Crystal record: CSi9 (Cm)

This crystal was built from SnSi9 (Cm; itself made from Si by substitution) by replacing Sn by C.

Method
We optimised the atoms and lattice with plane-wave PBE in GPAW, keeping the symmetry. For comparison we relaxed it with the machine-learned potential PET-OMat-S.

Computing times, on virtual CPUs of a shared server
Method | k-points | One run
PBE (GPAW) | 9×9×9 | 5.1 min on 8 CPUs
PET-OMat-S | n/a | under 1 s on 1 CPU
One run is the wall time to compute the 10-atom cell from scratch, at fixed geometry with those k-points, plus any analysis of its bands, orbitals and charges, which differs between methods.

The density of states is a broadened average over interpolated bands, and can be 20% or more from the value at the Fermi level itself. The formation energy's elemental references include diamond-cubic C.

Properties
Formation energy (eV/atom): PBE gives 0.114, PET-OMat-S gives 0.104
Volume per atom (Å³): PBE gives 18.12, PET-OMat-S gives 17.99
Bulk modulus (GPa): PET-OMat-S gives 98
Density of states at E_F (states/eV per atom): PBE gives 0.04

It has no band gap in PBE, and the states at the Fermi level are mainly Si p.

Stability
At 0 K, PET-OMat-S finds no imaginary vibration in a supercell of 40 atoms. In PBE it is unstable against its elements.

Structure
data_CSi9
_symmetry_space_group_name_H-M 'Cm'
_symmetry_Int_Tables_number 8
_cell_length_a 12.305
_cell_length_b 3.709
_cell_length_c 9.124
_cell_angle_alpha 90
_cell_angle_beta 119.5
_cell_angle_gamma 90
loop_
_atom_site_label
_atom_site_fract_x
_atom_site_fract_y
_atom_site_fract_z
Si1 0.7949 0 0.4297
Si2 0.1935 0 0.2601
Si3 0.4066 0 0.8619
Si4 0.8062 0 0.6948
Si5 0.9925 0 0.2404
Si6 0.3704 0 0.0944
Si7 0.6086 0 0.671
Si8 0.0064 0 0.507
Si9 0.6213 0 0.9386
C1 0.1996 0 0.0522